Relaxed structures: NbWFe2Co8

Biaxial strain was applied to NbWFe2Co8 in the (100) plane. Positive strain is tensile. Indices refer to the conventional cell of the ordered crystal (P-4m2). On the cubic axes of the simpler crystal in which W and Nb aren't told apart, (100) is of the type {110}. The atoms and the rest of the lattice relaxed, so that the only stress is the imposed one.

NbWFe2Co8 (P-4m2), spin-polarized, relaxed in PBEsol:
{"group": "P-4m2", "cell": {"a": 4.588, "c": 12.99}, "sites": [["Co", "4j", 0, 0.2488, 0.8153], ["Co", "4j", 0, 0.2539, 0.3102], ["Co", "4k", 0.2481, 0.5, 0.4368], ["Co", "4k", 0.2492, 0.5, 0.9377], ["Fe", "1a", 0, 0, 0], ["Fe", "1d", 0, 0, 0.5], ["Fe", "2f", 0.5, 0.5, 0.2443], ["Nb", "2g", 0, 0.5, 0.6271], ["W", "2g", 0, 0.5, 0.123]]}

NbWFe2Co8 (P-4m2), +0.75% biaxial strain in the (100) plane, spin-polarized, relaxed in PBEsol:
{"group": "Pmm2", "cell": {"a": 4.56, "b": 4.622, "c": 13.09}, "sites": [["Co", "2e", 0.2463, 0, 0.8147], ["Co", "2e", 0.251, 0, 0.3096], ["Co", "2f", 0.2508, 0.5, 0.0627], ["Co", "2f", 0.2519, 0.5, 0.5617], ["Co", "2g", 0, 0.2478, 0.688], ["Co", "2g", 0, 0.2491, 0.187], ["Co", "2h", 0.5, 0.2487, 0.9402], ["Co", "2h", 0.5, 0.2544, 0.4348], ["Fe", "1b", 0, 0.5, 0.3692], ["Fe", "1b", 0, 0.5, 0.8815], ["Fe", "1c", 0.5, 0, 0.1252], ["Fe", "1c", 0.5, 0, 0.6255], ["Nb", "1a", 0, 0, 0.4979], ["Nb", "1d", 0.5, 0.5, 0.7523], ["W", "1a", 0, 0, 0.0025], ["W", "1d", 0.5, 0.5, 0.2482]]}

NbWFe2Co8 (P-4m2), +1.5% biaxial strain in the (100) plane, spin-polarized, relaxed in PBEsol:
{"group": "Pmm2", "cell": {"a": 4.533, "b": 4.656, "c": 13.187}, "sites": [["Co", "2e", 0.2464, 0, 0.8146], ["Co", "2e", 0.2508, 0, 0.3096], ["Co", "2f", 0.2509, 0.5, 0.0626], ["Co", "2f", 0.2519, 0.5, 0.5616], ["Co", "2g", 0, 0.2475, 0.6877], ["Co", "2g", 0, 0.249, 0.1868], ["Co", "2h", 0.5, 0.2485, 0.9402], ["Co", "2h", 0.5, 0.2549, 0.4344], ["Fe", "1b", 0, 0.5, 0.3691], ["Fe", "1b", 0, 0.5, 0.8823], ["Fe", "1c", 0.5, 0, 0.1255], ["Fe", "1c", 0.5, 0, 0.626], ["Nb", "1a", 0, 0, 0.4979], ["Nb", "1d", 0.5, 0.5, 0.7525], ["W", "1a", 0, 0, 0.003], ["W", "1d", 0.5, 0.5, 0.2485]]}

NbWFe2Co8 (P-4m2), +2.25% biaxial strain in the (100) plane, spin-polarized, relaxed in PBEsol:
{"group": "Pmm2", "cell": {"a": 4.506, "b": 4.691, "c": 13.285}, "sites": [["Co", "2e", 0.2465, 0, 0.8145], ["Co", "2e", 0.2507, 0, 0.3095], ["Co", "2f", 0.2509, 0.5, 0.0625], ["Co", "2f", 0.2519, 0.5, 0.5614], ["Co", "2g", 0, 0.2473, 0.6875], ["Co", "2g", 0, 0.2489, 0.1866], ["Co", "2h", 0.5, 0.2482, 0.9402], ["Co", "2h", 0.5, 0.2554, 0.434], ["Fe", "1b", 0, 0.5, 0.369], ["Fe", "1b", 0, 0.5, 0.8833], ["Fe", "1c", 0.5, 0, 0.1259], ["Fe", "1c", 0.5, 0, 0.6266], ["Nb", "1a", 0, 0, 0.4979], ["Nb", "1d", 0.5, 0.5, 0.7528], ["W", "1a", 0, 0, 0.0034], ["W", "1d", 0.5, 0.5, 0.2487]]}

NbWFe2Co8 (P-4m2), +2.25% biaxial strain in the (100) plane, other dimensions held, spin-polarized, relaxed in PBEsol:
{"group": "Pmm2", "cell": {"a": 4.587, "b": 4.691, "c": 13.285}, "sites": [["Co", "2e", 0.2462, 0, 0.8148], ["Co", "2e", 0.2512, 0, 0.3094], ["Co", "2f", 0.2508, 0.5, 0.0627], ["Co", "2f", 0.2518, 0.5, 0.5616], ["Co", "2g", 0, 0.2477, 0.6878], ["Co", "2g", 0, 0.2492, 0.1868], ["Co", "2h", 0.5, 0.2481, 0.9404], ["Co", "2h", 0.5, 0.255, 0.4343], ["Fe", "1b", 0, 0.5, 0.3685], ["Fe", "1b", 0, 0.5, 0.883], ["Fe", "1c", 0.5, 0, 0.1255], ["Fe", "1c", 0.5, 0, 0.626], ["Nb", "1a", 0, 0, 0.4977], ["Nb", "1d", 0.5, 0.5, 0.7526], ["W", "1a", 0, 0, 0.0029], ["W", "1d", 0.5, 0.5, 0.2482]]}
